Mg4TeO7 (F-43m)

Mg4TeO7 was derived from Be4TeO7 (F-43m) by replacing Be by Mg.

PBEsol: plane-wave DFT (VASP), gave the structure
PBE0@PBE: hybrid DFT (GPAW), at the PBEsol geometry
MACE-MPA-0: machine-learned potential, relaxed for itself

Computing times, on virtual CPUs of a shared server
Method | k-points | One run
PBEsol (VASP) | 8×8×8 | not given
PBE0@PBE (GPAW) | 4×4×4 | 5.3 min on 6 CPUs
MACE-MPA-0 | n/a | under 1 s on 1 CPU
One run is the wall time to compute the 12-atom cell from scratch, at fixed geometry with those k-points, plus any analysis of its bands, orbitals and charges, which differs between methods.

Spin-orbit coupling is left out of the properties listed below, though the crystal holds Te.

The crystal is cubic (F-43m). Its primitive cell in POSCAR format:
Mg4TeO7
1.0
0 4.2999 4.2999
4.2999 0 4.2999
4.2999 4.2999 0
Mg O Te
4 7 1
Direct
0.3732 0.8805 0.3732
0.3732 0.3732 0.3732
0.3732 0.3732 0.8805
0.8805 0.3732 0.3732
0.25 0.25 0.25
0.2293 0.2293 0.7707
0.7707 0.2293 0.2293
0.2293 0.7707 0.7707
0.7707 0.7707 0.2293
0.7707 0.2293 0.7707
0.2293 0.7707 0.2293
0 0 0

Mg has 4 O at 1.83 to 1.98 Å; Te has 6 O at 1.97 Å.

Band gap (eV): PBEsol gives 0.71, PBE0@PBE gives 3.16
Formation energy (eV/atom): PBEsol gives −2.098, MACE-MPA-0 gives −2.163
Volume per atom (Å³): PBEsol gives 13.25, MACE-MPA-0 gives 13.66
Bulk modulus (GPa): MACE-MPA-0 gives 105
Harmonic-mean electron mass (m_e): PBEsol gives 0.287

In PBEsol the gap is direct; the valence edge is mainly O p; the conduction edge is mainly Te s, O s and O p.

At 0 K, MACE-MPA-0 finds no imaginary vibration at the zone centre.